Relaxed structures: Sr2AgSn5

One point defect at a time was put into Sr2AgSn5: Sn vacancy (8-fold site); H interstitial. The perfect cell has 32 atoms. Its lattice was held, and the atoms relaxed.

A neutral Sn vacancy (8-fold site) in Sr2AgSn5 (I4mm), 32-atom cell, relaxed in r2SCAN:
{"group": "I4mm", "cell": {"a": 9.409, "c": 21.569}, "sites": [["Ag", "2a", 0, 0, 0.4473], ["Ag", "2a", 0, 0, 0.9229], ["Ag", "4b", 0, 0.5, 0.1803], ["Sn", "2a", 0, 0, 0.7186], ["Sn", "4b", 0, 0.5, 0.4717], ["Sn", "8d", 0, 0.2256, 0.128], ["Sn", "8d", 0, 0.232, 0.6187], ["Sn", "8d", 0, 0.2565, 0.3747], ["Sn", "8d", 0, 0.2736, 0.8702], ["Sr", "8c", 0.2389, 0.2389, 0.0025], ["Sr", "8c", 0.2461, 0.2461, 0.2517]]}

A neutral Sn vacancy (8-fold site) in Sr2AgSn5 (I4mm), 32-atom cell, relaxed in PBEsol:
{"group": "I4mm", "cell": {"a": 9.278, "c": 20.803}, "sites": [["Ag", "2a", 0, 0, 0.4678], ["Ag", "2a", 0, 0, 0.9182], ["Ag", "4b", 0, 0.5, 0.1909], ["Sn", "2a", 0, 0, 0.7208], ["Sn", "4b", 0, 0.5, 0.4799], ["Sn", "8d", 0, 0.2338, 0.1252], ["Sn", "8d", 0, 0.2377, 0.6149], ["Sn", "8d", 0, 0.2472, 0.3767], ["Sn", "8d", 0, 0.2798, 0.867], ["Sr", "8c", 0.235, 0.235, 0.9988], ["Sr", "8c", 0.2448, 0.2448, 0.2495]]}

A neutral H interstitial in Sr2AgSn5 (I4mm), 32-atom cell, relaxed in r2SCAN:
{"group": "I4mm", "cell": {"a": 9.409, "c": 21.569}, "sites": [["Ag", "2a", 0, 0, 0.4471], ["Ag", "2a", 0, 0, 0.9318], ["Ag", "4b", 0, 0.5, 0.1893], ["H", "2a", 0, 0, 0.0121], ["Sn", "2a", 0, 0, 0.2276], ["Sn", "2a", 0, 0, 0.7169], ["Sn", "4b", 0, 0.5, 0.4701], ["Sn", "8d", 0, 0.2366, 0.6201], ["Sn", "8d", 0, 0.2375, 0.1295], ["Sn", "8d", 0, 0.2574, 0.3756], ["Sn", "8d", 0, 0.2692, 0.8697], ["Sr", "8c", 0.2328, 0.2328, 0.0041], ["Sr", "8c", 0.2493, 0.2493, 0.7536]]}

A neutral H interstitial in Sr2AgSn5 (I4mm), 32-atom cell, relaxed in PBEsol:
{"group": "I4mm", "cell": {"a": 9.278, "c": 20.803}, "sites": [["Ag", "2a", 0, 0, 0.4638], ["Ag", "2a", 0, 0, 0.9274], ["Ag", "4b", 0, 0.5, 0.1974], ["H", "2a", 0, 0, 0.011], ["Sn", "2a", 0, 0, 0.2347], ["Sn", "2a", 0, 0, 0.7184], ["Sn", "4b", 0, 0.5, 0.4767], ["Sn", "8d", 0, 0.2407, 0.6163], ["Sn", "8d", 0, 0.2411, 0.1284], ["Sn", "8d", 0, 0.2488, 0.3764], ["Sn", "8d", 0, 0.2757, 0.867], ["Sr", "8c", 0.2309, 0.2309, 0.0011], ["Sr", "8c", 0.2487, 0.2487, 0.7512]]}
